Crystal record: ZrPdAuSn (F-43m)

ZrPdAuSn was built from ScPdCuSn (F-43m) by replacing Sc by Zr, then replacing Cu by Au.

Structure relaxed by r2SCAN in our DFT code. Relaxed separately: the hybrid HSE06 (our DFT code) and PBEsol (our DFT code).

Computing times, on virtual CPUs of a shared AMD EPYC server
Method | k-points | One run
r2SCAN (our DFT code) | 11×11×11 | 34 s on 1 CPU
r2SCAN (VASP) | 11×11×11 | not given
PBEsol (our DFT code) | 11×11×11 | 23 s on 1 CPU
MS2 (GPAW) | 11×11×11 | not given
HSE06 (our DFT code) | 9×9×9 | 35 s on 6 CPUs
HSE12s (our DFT code) | 9×9×9 | 38 s on 6 CPUs
RPA@r2SCAN (VASP) | n/a | not given
One run is the wall time to compute the 4-atom cell from scratch, at fixed geometry with those k-points, plus any analysis of its bands, orbitals and charges, which differs between methods. The RPA's time for a cell covers about twenty starts of its program, on the primitive cell and several k-meshes, which count as one run.

A machine-learned potential finds that this structure, once disturbed, distorts and gains at least 12 meV per atom. HSE06 tends to make a metal's bands too wide and its moments too large, so a GGA is often nearer to measurement. The density of states is a broadened average over interpolated bands, and can be 20% or more from the value at the Fermi level itself.

{"space_group": "F-43m (No. 216)", "abc_angstrom": [6.702, 6.702, 6.702], "angles": [90, 90, 90], "sites": [["Zr", "4a", 0, 0, 0], ["Au", "4d", 0.25, 0.25, 0.75], ["Pd", "4c", 0.25, 0.25, 0.25], ["Sn", "4b", 0, 0, 0.5]]}

Formation energy (eV/atom): r2SCAN gives −0.551, HSE06 gives −0.647, PBEsol gives −0.580
Volume per atom (Å³): r2SCAN gives 18.82, HSE06 gives 18.71, PBEsol gives 18.43
Bulk modulus (GPa): HSE06 gives 143
Density of states at E_F (states/eV per atom): r2SCAN gives 0.36, HSE06 gives 0.30, PBEsol gives 0.40
Shear modulus (GPa): HSE06 gives 19
Highest phonon at Γ (cm⁻¹): r2SCAN gives 141, HSE06 gives 148, PBEsol gives 142

It has no band gap in r2SCAN. It has none in HSE06 or HSE12s either.

At 0 K, r2SCAN finds no imaginary vibration at the zone centre, though PBEsol finds almost no stiffness against one strain. The RPA's numerical error is about 5 meV per atom in a crystal with a clear gap and 15 in one without, or at times three times that, so it doesn't resolve smaller differences. In RPA@r2SCAN (VASP), at the r2SCAN geometry, this crystal's formation energy from the elements is −0.590 eV/atom.